Relaxed structures: BaCu2Al

Films of BaCu2Al with (010) faces were cut to different thicknesses. Each has the bulk's composition, and bare surfaces. Indices refer to the conventional cell of the ordered crystal (Pmmn). The in-plane lattice was held at the bulk's, and all atoms relaxed.

BaCu2Al (Pmmn), relaxed in r2SCAN (VASP):
{"group": "Pmmn", "origin": 2, "cell": {"a": 4.33, "b": 7.04, "c": 6.063}, "sites": [["Al", "2b", 0.25, 0.75, 0.4044], ["Ba", "2a", 0.25, 0.25, 0.097], ["Cu", "4e", 0.25, 0.0686, 0.5773]]}

BaCu2Al (Pmmn), relaxed in PBEsol (VASP):
{"group": "Pmmn", "origin": 2, "cell": {"a": 4.307, "b": 6.948, "c": 5.976}, "sites": [["Al", "2b", 0.25, 0.75, 0.396], ["Ba", "2a", 0.25, 0.25, 0.1016], ["Cu", "4e", 0.25, 0.0671, 0.5825]]}

BaCu2Al (Pmmn), relaxed in vdW-DF2 (SIESTA):
{"group": "Pmmn", "origin": 2, "cell": {"a": 4.499, "b": 7.074, "c": 6.296}, "sites": [["Al", "2b", 0.25, 0.75, 0.3677], ["Ba", "2a", 0.25, 0.25, 0.115], ["Cu", "4e", 0.25, 0.0574, 0.5987]]}

The (010) surface of BaCu2Al (Pmmn), 3.5 Å film, relaxed in r2SCAN (VASP):
4
Lattice="6.0633 0 0 0 4.3295 0 0 0 15.5417" pbc="T T F"
Cu 3.606 2.165 6.607
Al 3.605 0 7.771
Ba 0.576 2.165 7.771
Cu 3.606 2.165 8.935

The (010) surface of BaCu2Al (Pmmn), 3.5 Å film, relaxed in PBEsol (VASP):
4
Lattice="5.9739 0 0 0 4.3066 0 0 0 15.5417" pbc="T T F"
Cu 3.555 2.153 6.601
Al 3.549 0 7.771
Ba 0.567 2.153 7.771
Cu 3.555 2.153 8.94

The (010) surface of BaCu2Al (Pmmn), 3.5 Å film, relaxed in vdW-DF2 (SIESTA):
4
Lattice="6.2972 0 0 0 4.5001 0 0 0 15.5417" pbc="T T F"
Cu 3.716 2.25 6.514
Al 3.839 0 7.771
Ba 0.563 2.25 7.771
Cu 3.716 2.25 9.027

The (010) surface of BaCu2Al (Pmmn), 6.9 Å film, relaxed in r2SCAN (VASP):
8
Lattice="6.0633 0 0 0 4.3295 0 0 0 19.0091" pbc="T T F"
Cu 3.899 2.165 6.752
Ba 0.819 2.165 7.594
Al 3.992 0 7.891
Cu 3.594 2.165 9.168
Cu 2.469 0 9.841
Al 2.071 2.165 11.118
Ba 5.244 0 11.415
Cu 2.165 0 12.257

The (010) surface of BaCu2Al (Pmmn), 6.9 Å film, relaxed in PBEsol (VASP):
8
Lattice="5.9739 0 0 0 4.3066 0 0 0 19.0091" pbc="T T F"
Cu 3.844 2.153 6.755
Ba 0.814 2.153 7.642
Al 3.972 0 7.907
Cu 3.573 2.153 9.186
Cu 2.401 0 9.823
Al 2.002 2.153 11.102
Ba 5.16 0 11.367
Cu 2.13 0 12.254

The (010) surface of BaCu2Al (Pmmn), 6.9 Å film, relaxed in vdW-DF2 (SIESTA):
8
Lattice="6.2972 0 0 0 4.5001 0 0 0 19.0091" pbc="T T F"
Cu 3.988 2.25 6.614
Ba 0.824 2.25 7.649
Al 4.238 0 7.813
Cu 3.814 2.25 9.223
Cu 2.484 0 9.786
Al 2.06 2.25 11.196
Ba 5.473 0 11.36
Cu 2.309 0 12.395

The (010) surface of BaCu2Al (Pmmn), 10.4 Å film, relaxed in r2SCAN (VASP):
12
Lattice="6.0633 0 0 0 4.3295 0 0 0 22.4765" pbc="T T F"
Cu 3.697 2.165 6.718
Ba 0.658 2.165 7.56
Al 3.75 0 7.877
Cu 3.471 2.165 9.123
Cu 2.434 0 9.969
Ba 5.386 0 11.238
Al 2.239 2.165 11.238
Cu 2.434 0 12.507
Cu 3.471 2.165 13.354
Al 3.75 0 14.6
Ba 0.658 2.165 14.916
Cu 3.697 2.165 15.758

The (010) surface of BaCu2Al (Pmmn), 10.4 Å film, relaxed in PBEsol (VASP):
12
Lattice="5.9739 0 0 0 4.3066 0 0 0 22.4765" pbc="T T F"
Cu 3.653 2.153 6.741
Ba 0.657 2.153 7.665
Al 3.72 0 7.906
Cu 3.449 2.153 9.159
Cu 2.37 0 9.97
Ba 5.28 0 11.238
Al 2.142 2.153 11.238
Cu 2.37 0 12.506
Cu 3.449 2.153 13.317
Al 3.72 0 14.571
Ba 0.657 2.153 14.811
Cu 3.653 2.153 15.736

The (010) surface of BaCu2Al (Pmmn), 10.4 Å film, relaxed in vdW-DF2 (SIESTA):
12
Lattice="6.2972 0 0 0 4.5001 0 0 0 22.4765" pbc="T T F"
Cu 3.834 2.25 6.565
Ba 0.694 2.25 7.651
Al 4.007 0 7.808
Cu 3.717 2.25 9.157
Cu 2.429 0 9.887
Ba 5.514 0 11.238
Al 2.145 2.25 11.238
Cu 2.429 0 12.589
Cu 3.717 2.25 13.319
Al 4.007 0 14.669
Ba 0.694 2.25 14.826
Cu 3.834 2.25 15.911

The (010) surface of BaCu2Al (Pmmn), 13.9 Å film, relaxed in r2SCAN (VASP):
16
Lattice="6.0633 0 0 0 4.3295 0 0 0 25.9438" pbc="T T F"
Cu 4.017 2.165 6.684
Ba 0.954 2.165 7.498
Al 4.031 0 7.815
Cu 3.72 2.165 9.084
Cu 2.65 0 9.896
Ba 5.552 0 11.188
Al 2.497 2.165 11.232
Cu 2.592 0 12.456
Cu 3.471 2.165 13.487
Al 3.566 0 14.712
Ba 0.511 2.165 14.756
Cu 3.414 2.165 16.048
Cu 2.343 0 16.86
Al 2.032 2.165 18.129
Ba 5.11 0 18.446
Cu 2.046 0 19.259

The (010) surface of BaCu2Al (Pmmn), 13.9 Å film, relaxed in PBEsol (VASP):
16
Lattice="5.9739 0 0 0 4.3066 0 0 0 25.9438" pbc="T T F"
Cu 3.971 2.153 6.733
Ba 0.959 2.153 7.633
Al 4.007 0 7.876
Cu 3.713 2.153 9.145
Cu 2.591 0 9.923
Ba 5.451 0 11.233
Al 2.414 2.153 11.244
Cu 2.53 0 12.474
Cu 3.444 2.153 13.47
Al 3.56 0 14.699
Ba 0.523 2.153 14.711
Cu 3.383 2.153 16.02
Cu 2.261 0 16.799
Al 1.967 2.153 18.068
Ba 5.015 0 18.311
Cu 2.003 0 19.211

The (010) surface of BaCu2Al (Pmmn), 13.9 Å film, relaxed in vdW-DF2 (SIESTA):
16
Lattice="6.2972 0 0 0 4.5001 0 0 0 25.9438" pbc="T T F"
Cu 4.024 2.25 6.521
Ba 0.877 2.25 7.589
Al 4.169 0 7.741
Cu 3.887 2.25 9.104
Cu 2.541 0 9.81
Ba 5.615 0 11.203
Al 2.372 2.25 11.229
Cu 2.532 0 12.541
Cu 3.766 2.25 13.403
Al 3.925 0 14.715
Ba 0.682 2.25 14.74
Cu 3.756 2.25 16.134
Cu 2.411 0 16.839
Al 2.128 2.25 18.203
Ba 5.42 0 18.355
Cu 2.273 0 19.423
